Relaxed structures: Ge2As2Te5

Hydrostatic pressure was applied to Ge2As2Te5. The atoms and the lattice relaxed at each pressure.

Ge2As2Te5 (P-3m1), at 0.5 GPa, relaxed in rev-vdW-DF2 (VASP):
{"group": "P-3m1", "cell": {"a": 4.139, "c": 16.546}, "sites": [["As", "2c", 0, 0, 0.177], ["Ge", "2d", "1/3", "2/3", 0.607], ["Te", "1b", 0, 0, 0.5], ["Te", "2d", "1/3", "2/3", 0.2884], ["Te", "2d", "1/3", "2/3", 0.9173]]}

Ge2As2Te5 (P-3m1), at 0.5 GPa, relaxed in LDA (CP2K):
{"group": "P-3m1", "cell": {"a": 4.081, "c": 16.312}, "sites": [["As", "2c", 0, 0, 0.1784], ["Ge", "2d", "1/3", "2/3", 0.6064], ["Te", "1b", 0, 0, 0.5], ["Te", "2d", "1/3", "2/3", 0.2897], ["Te", "2d", "1/3", "2/3", 0.9165]]}

Ge2As2Te5 (P-3m1), at 1 GPa, relaxed in rev-vdW-DF2 (VASP):
{"group": "P-3m1", "cell": {"a": 4.128, "c": 16.462}, "sites": [["As", "2c", 0, 0, 0.1763], ["Ge", "2d", "1/3", "2/3", 0.6072], ["Te", "1b", 0, 0, 0.5], ["Te", "2d", "1/3", "2/3", 0.288], ["Te", "2d", "1/3", "2/3", 0.9185]]}

Ge2As2Te5 (P-3m1), at 1 GPa, relaxed in LDA (CP2K):
{"group": "P-3m1", "cell": {"a": 4.072, "c": 16.235}, "sites": [["As", "2c", 0, 0, 0.1777], ["Ge", "2d", "1/3", "2/3", 0.6066], ["Te", "1b", 0, 0, 0.5], ["Te", "2d", "1/3", "2/3", 0.2893], ["Te", "2d", "1/3", "2/3", 0.9176]]}

Ge2As2Te5 (P-3m1), at 2 GPa, relaxed in rev-vdW-DF2 (VASP):
{"group": "P-3m1", "cell": {"a": 4.107, "c": 16.331}, "sites": [["As", "2c", 0, 0, 0.1755], ["Ge", "2d", "1/3", "2/3", 0.6074], ["Te", "1b", 0, 0, 0.5], ["Te", "2d", "1/3", "2/3", 0.2875], ["Te", "2d", "1/3", "2/3", 0.9202]]}

Ge2As2Te5 (P-3m1), at 2 GPa, relaxed in LDA (CP2K):
{"group": "P-3m1", "cell": {"a": 4.053, "c": 16.105}, "sites": [["As", "2c", 0, 0, 0.1768], ["Ge", "2d", "1/3", "2/3", 0.6068], ["Te", "1b", 0, 0, 0.5], ["Te", "2d", "1/3", "2/3", 0.2887], ["Te", "2d", "1/3", "2/3", 0.9194]]}
